Crystal record: Zr2Ti2Ge3 (C2/m)

This crystal was derived from Zr2Ti2C3 (C2/m) by replacing C by Ge.

Method
r2SCAN: meta-GGA DFT (VASP), gave the structure
PBEsol: plane-wave DFT (VASP), relaxed for itself
PET-OMat-S: machine-learned potential, relaxed for itself
SOGGA11: plane-wave DFT (VASP), at the r2SCAN geometry

Computing times, on virtual CPUs of a shared Intel Xeon server
Method | k-points | One run
r2SCAN (VASP) | 11×11×7 | not given
r2SCAN (GPAW) | 11×11×7 | 14 min on 8 CPUs
PBEsol (VASP) | 11×11×7 | not given
SOGGA11 (VASP) | 11×11×7 | not given
PET-OMat-S | n/a | under 1 s on 1 CPU
One run is the wall time to compute the 7-atom cell from scratch, at fixed geometry with those k-points, plus any analysis of its bands, orbitals and charges, which differs between methods.

SOGGA11 is a GGA of the Minnesota family, which keeps the gradient expansion to second order and was otherwise fitted to molecules. The density of states is a broadened average over interpolated bands, and can be 20% or more from the value at the Fermi level itself.

Structure
The crystal is monoclinic (C2/m). Its primitive cell in POSCAR format:
Zr2Ti2Ge3
1.0
-1.3423 -1.9188 -5.916
-1.3423 1.9188 -5.916
6.2417 0 -0.1711
Ge Ti Zr
3 2 2
Direct
0 0 0
0.257 0.257 0.7421
0.743 0.743 0.2579
0.1295 0.1295 0.3714
0.8705 0.8705 0.6286
0.381 0.381 0.1491
0.619 0.619 0.8509

Properties
Formation energy (eV/atom): r2SCAN gives −0.432, PBEsol gives −0.398, PET-OMat-S gives −0.360
Volume per atom (Å³): r2SCAN gives 20.37, PBEsol gives 19.50, PET-OMat-S gives 20.27
Bulk modulus (GPa): PET-OMat-S gives 53
Density of states at E_F (states/eV per atom): r2SCAN gives 0.59, PBEsol gives 0.63, SOGGA11 gives 0.65

It has no band gap in r2SCAN, and the states at the Fermi level are mainly Ti d and Zr d.

Stability
At 0 K, PET-OMat-S finds no imaginary vibration in a supercell of 56 atoms.